Orthorhombic Zr3VC4 from first principles

Zr3VC4 was derived from Zr3TaC4 (Cmmm) by replacing Ta by V.

Method
The geometry is from r2SCAN (our DFT code, 500 eV cutoff) under symmetry constraints. Values from the hybrid HSE06 (our DFT code), PBEsol (our DFT code) and the machine-learned potential PET-OMAD-S follow a separate relaxation.

Computing times, on virtual CPUs of a shared AMD EPYC server
Method | k-points | One run
r2SCAN (our DFT code) | 8×8×12 | 74 s on 1 CPU
PBEsol (our DFT code) | 8×8×12 | 41 s on 1 CPU
r2SCAN+SOC (our DFT code) | 8×8×12 | 1.9 min on 2 CPUs
HSE06 (our DFT code) | 7×7×10 | 61 s on 6 CPUs
PET-OMAD-S | n/a | under 1 s on 1 CPU
PBEsol+DMFT (w2dynamics) | 10×6×6 | not given
One run is the wall time to compute the 8-atom cell from scratch, at fixed geometry with those k-points, plus any analysis of its bands, orbitals and charges, which differs between methods. DMFT's k-points and times are for primitive cells, which can have fewer atoms, and one run covers its bands and all the iterations of its loop.

The formation energy's elemental references include diamond-cubic C. HSE06 tends to make a metal's bands too wide and its moments too large, so a GGA is often nearer to measurement. The density of states is a broadened average over interpolated bands, and can be 20% or more from the value at the Fermi level itself.

Structure
The crystal is orthorhombic (Cmmm). Its primitive cell in extended XYZ format, in Å:
8
Lattice="3.2413 -4.5665 0 3.2413 4.5665 0 0 0 3.2465" pbc="T T T"
C 1.723 0 1.623
C 4.76 0 1.623
C 3.241 -2.207 0
C 3.241 2.207 0
Zr 0 0 0
Zr 1.621 2.283 1.623
Zr 1.621 -2.283 1.623
V 3.241 0 0

Stability
At 0 K, PBEsol in the program GPAW finds no imaginary vibration at the zone centre.

Properties
Property | r2SCAN | HSE06 | PBEsol | PET-OMAD-S
Formation energy (eV/atom) | −0.834 | −0.785 | −0.729 | −0.760
Volume per atom (Å³) | 12.01 | 11.80 | 11.71 | 11.66
Bulk modulus (GPa) | n/a | 254 | 249 | 234
Density of states at E_F (states/eV per atom) | 0.33 | 0.23 | 0.35 | n/a
Shear modulus (GPa) | n/a | 191 | 177 | 165
Debye temperature from elasticity (K) | n/a | 779 | 750 | 723
Highest phonon at Γ (cm⁻¹) | n/a | 758 | 729 | 737

It has no band gap in r2SCAN, and the states at the Fermi level are mainly V d and Zr d. It has none in HSE06 either. Dynamical mean-field theory (PBEsol+DMFT in w2dynamics; U = 4.9 eV and J = 0.64 eV on V d) describes the paramagnet at 600 K. Such results depend on U and J. The paramagnet is a Fermi liquid. It has a mass enhancement of 1.1 and no large unscreened d moment.